Relaxed structures: MnCr2TeO8

One point defect at a time was put into MnCr2TeO8: O vacancy (next to 2 Cr and 1 Mn); O vacancy (next to 1 Cr, 1 Mn and 1 Te); Te-on-Cr antisite. The perfect cell has 24 atoms. Its lattice was held, and the atoms relaxed.

MnCr2TeO8 (Cmmm), spin-polarized, not the ground state, relaxed in PBEsol:
{"group": "Cmmm", "cell": {"a": 6.327, "b": 6.386, "c": 5.972}, "sites": [["Cr", "4l", 0, 0.5, 0.2388], ["Mn", "2a", 0, 0, 0], ["O", "4g", 0.1967, 0.5, 0], ["O", "4h", 0.1874, 0.5, 0.5], ["O", "8n", 0, 0.1948, 0.2382], ["Te", "2d", 0, 0, 0.5]]}

A neutral O vacancy (next to 2 Cr and 1 Mn) in MnCr2TeO8 (Cmmm), 24-atom cell, spin-polarized, not the ground state, relaxed in PBEsol:
{"group": "Imm2", "cell": {"a": 6.386, "b": 11.943, "c": 6.327}, "sites": [["Cr", "4d", 0, 0.127, 0.4914], ["Cr", "4d", 0, 0.3825, 0.4983], ["Mn", "2a", 0, 0, 0.0275], ["Mn", "2b", 0, 0.5, 0.0005], ["O", "2a", 0, 0, 0.3245], ["O", "2b", 0, 0.5, 0.3018], ["O", "2b", 0, 0.5, 0.6997], ["O", "4d", 0, 0.2512, 0.3118], ["O", "4d", 0, 0.2537, 0.6818], ["O", "8e", 0.1951, 0.115, 0.9904], ["O", "8e", 0.199, 0.383, 0.0078], ["Te", "4d", 0, 0.2504, 0.9949]]}

A neutral O vacancy (next to 1 Cr, 1 Mn and 1 Te) in MnCr2TeO8 (Cmmm), 24-atom cell, spin-polarized, not the ground state, relaxed in PBEsol:
23
Lattice="-6.3275 0 0 0 -6.3864 0 -3.1637 3.1932 5.9715" pbc="T T T"
O -5.069 -3.119 0.032
O -1.258 -3.119 0.032
O -4.386 -0.072 0.043
O -1.942 -0.072 0.043
Mn -6.327 0 0.009
O -6.327 -5.161 1.391
O -6.327 -1.278 1.401
Cr -3.164 0.184 1.429
O -3.164 -4.415 1.484
Cr -6.328 -3.225 1.452
O -7.502 -3.27 2.997
O -5.153 -3.27 2.997
Te -3.164 -2.935 2.961
Te -6.328 -0.054 2.977
O -4.327 -0.075 2.964
O -2.001 -0.075 2.964
O -3.164 2.065 4.425
Cr -6.327 -3.276 4.521
O -6.327 -1.35 4.476
Cr -3.164 0.086 4.549
O -3.164 -1.875 4.649
O -6.328 1.193 4.552
Mn -6.328 -0.065 5.944

A neutral Te-on-Cr antisite in MnCr2TeO8 (Cmmm), 24-atom cell, spin-polarized, not the ground state, relaxed in PBEsol:
24
Lattice="-6.3275 0 0 0 -6.3864 0 -3.1637 3.1932 5.9715" pbc="T T T"
O -1.271 -3.317 0.022
O -5.074 -3.07 0.022
Mn -0.009 0 0.011
O -6.195 -5.152 1.425
O -3.299 -4.373 1.389
Cr -6.336 -3.193 1.418
O -3.045 -2.014 1.39
O -6.477 -1.234 1.425
Te -3.173 0 1.372
O -7.519 -3.338 2.939
O -5.153 -3.048 2.939
Te -6.336 0 3.022
Te -3.172 -3.194 3.059
O -4.382 -0.177 3.136
O -1.963 0.177 3.135
Cr -6.336 -3.193 4.416
O -6.469 -1.261 4.53
O -6.204 1.261 4.531
O -3.037 -1.931 4.586
Cr -3.172 0 4.614
O -3.308 1.931 4.587
O -5.041 -3.052 5.847
O -7.632 3.052 5.846
Mn -6.336 0 5.947
